Relaxed structures: YMn2Ge2

In YMn2Ge2, every Ge atom was replaced by Ga, Sn or Pb. Each began in the structure of YMn2Ge2, and the atoms and the lattice relaxed within its symmetry.

YMn2Ge2 (I4/mmm), spin-polarized, relaxed in LDA (VASP):
{"group": "I4/mmm", "cell": {"a": 3.858, "c": 10.546}, "sites": [["Ge", "4e", 0, 0, 0.3792], ["Mn", "4d", 0, 0.5, 0.25], ["Y", "2a", 0, 0, 0]]}

YMn2Ge2 (I4/mmm), spin-polarized, relaxed in HISS (our DFT code):
{"group": "I4/mmm", "cell": {"a": 4.13, "c": 11.225}, "sites": [["Ge", "4e", 0, 0, 0.3909], ["Mn", "4d", 0, 0.5, 0.25], ["Y", "2a", 0, 0, 0]]}

YMn2Ge2 (I4/mmm), spin-polarized, relaxed in HSE06 (our DFT code):
{"group": "I4/mmm", "cell": {"a": 4.122, "c": 11.207}, "sites": [["Ge", "4e", 0, 0, 0.3897], ["Mn", "4d", 0, 0.5, 0.25], ["Y", "2a", 0, 0, 0]]}

YMn2Ga2 (I4/mmm), spin-polarized, not the ground state, relaxed in r2SCAN (our DFT code):
{"group": "I4/mmm", "cell": {"a": 4.08, "c": 11.228}, "sites": [["Ga", "4e", 0, 0, 0.3899], ["Mn", "4d", 0, 0.5, 0.25], ["Y", "2a", 0, 0, 0]]}

YMn2Ga2 (I4/mmm), spin-polarized, not the ground state, relaxed in BEEF-vdW (VASP):
{"group": "I4/mmm", "cell": {"a": 3.969, "c": 11.249}, "sites": [["Ga", "4e", 0, 0, 0.3859], ["Mn", "4d", 0, 0.5, 0.25], ["Y", "2a", 0, 0, 0]]}

YMn2Ga2 (I4/mmm), spin-polarized, not the ground state, relaxed in HSE06 (our DFT code):
{"group": "I4/mmm", "cell": {"a": 4.175, "c": 11.346}, "sites": [["Ga", "4e", 0, 0, 0.3918], ["Mn", "4d", 0, 0.5, 0.25], ["Y", "2a", 0, 0, 0]]}

YMn2Sn2 (I4/mmm), spin-polarized, not the ground state, relaxed in BEEF-vdW (VASP):
{"group": "I4/mmm", "cell": {"a": 4.281, "c": 12.13}, "sites": [["Mn", "4d", 0, 0.5, 0.25], ["Sn", "4e", 0, 0, 0.3839], ["Y", "2a", 0, 0, 0]]}

YMn2Sn2 (I4/mmm), spin-polarized, not the ground state, relaxed in HSE06 (our DFT code):
{"group": "I4/mmm", "cell": {"a": 4.343, "c": 12.259}, "sites": [["Mn", "4d", 0, 0.5, 0.25], ["Sn", "4e", 0, 0, 0.3871], ["Y", "2a", 0, 0, 0]]}

YMn2Pb2 (I4/mmm), spin-polarized, not the ground state, relaxed in PBEsol (our DFT code):
{"group": "I4/mmm", "cell": {"a": 4.083, "c": 12.655}, "sites": [["Mn", "4d", 0, 0.5, 0.25], ["Pb", "4e", 0, 0, 0.382], ["Y", "2a", 0, 0, 0]]}

YMn2Pb2 (I4/mmm), spin-polarized, not the ground state, relaxed in LDA (VASP):
{"group": "I4/mmm", "cell": {"a": 4.039, "c": 12.408}, "sites": [["Mn", "4d", 0, 0.5, 0.25], ["Pb", "4e", 0, 0, 0.3803], ["Y", "2a", 0, 0, 0]]}

YMn2Pb2 (I4/mmm), spin-polarized, not the ground state, relaxed in BEEF-vdW (VASP):
{"group": "I4/mmm", "cell": {"a": 4.351, "c": 12.981}, "sites": [["Mn", "4d", 0, 0.5, 0.25], ["Pb", "4e", 0, 0, 0.385], ["Y", "2a", 0, 0, 0]]}

YMn2Pb2 (I4/mmm), spin-polarized, not the ground state, relaxed in HISS (our DFT code):
{"group": "I4/mmm", "cell": {"a": 4.414, "c": 12.917}, "sites": [["Mn", "4d", 0, 0.5, 0.25], ["Pb", "4e", 0, 0, 0.3869], ["Y", "2a", 0, 0, 0]]}

YMn2Pb2 (I4/mmm), spin-polarized, not the ground state, relaxed in HSE06 (our DFT code):
{"group": "I4/mmm", "cell": {"a": 4.392, "c": 12.899}, "sites": [["Mn", "4d", 0, 0.5, 0.25], ["Pb", "4e", 0, 0, 0.3866], ["Y", "2a", 0, 0, 0]]}

YMn2Sn2 (I4/mmm), held on the lattice of YMn2Ge2, spin-polarized, relaxed in r2SCAN (our DFT code):
{"group": "I4/mmm", "cell": {"a": 4.083, "c": 10.984}, "sites": [["Mn", "4d", 0, 0.5, 0.25], ["Sn", "4e", 0, 0, 0.3828], ["Y", "2a", 0, 0, 0]]}

YMn2Sn2 (I4/mmm), held on the lattice of YMn2Ge2, spin-polarized, relaxed in PBEsol (our DFT code):
{"group": "I4/mmm", "cell": {"a": 3.883, "c": 10.683}, "sites": [["Mn", "4d", 0, 0.5, 0.25], ["Sn", "4e", 0, 0, 0.3817], ["Y", "2a", 0, 0, 0]]}

YMn2Sn2 (I4/mmm), held on the lattice of YMn2Ge2, spin-polarized, relaxed in BEEF-vdW (VASP):
{"group": "I4/mmm", "cell": {"a": 3.939, "c": 10.887}, "sites": [["Mn", "4d", 0, 0.5, 0.25], ["Sn", "4e", 0, 0, 0.3819], ["Y", "2a", 0, 0, 0]]}

YMn2Sn2 (I4/mmm), held on the lattice of YMn2Ge2, spin-polarized, relaxed in HSE06 (our DFT code):
{"group": "I4/mmm", "cell": {"a": 4.122, "c": 11.206}, "sites": [["Mn", "4d", 0, 0.5, 0.25], ["Sn", "4e", 0, 0, 0.3858], ["Y", "2a", 0, 0, 0]]}
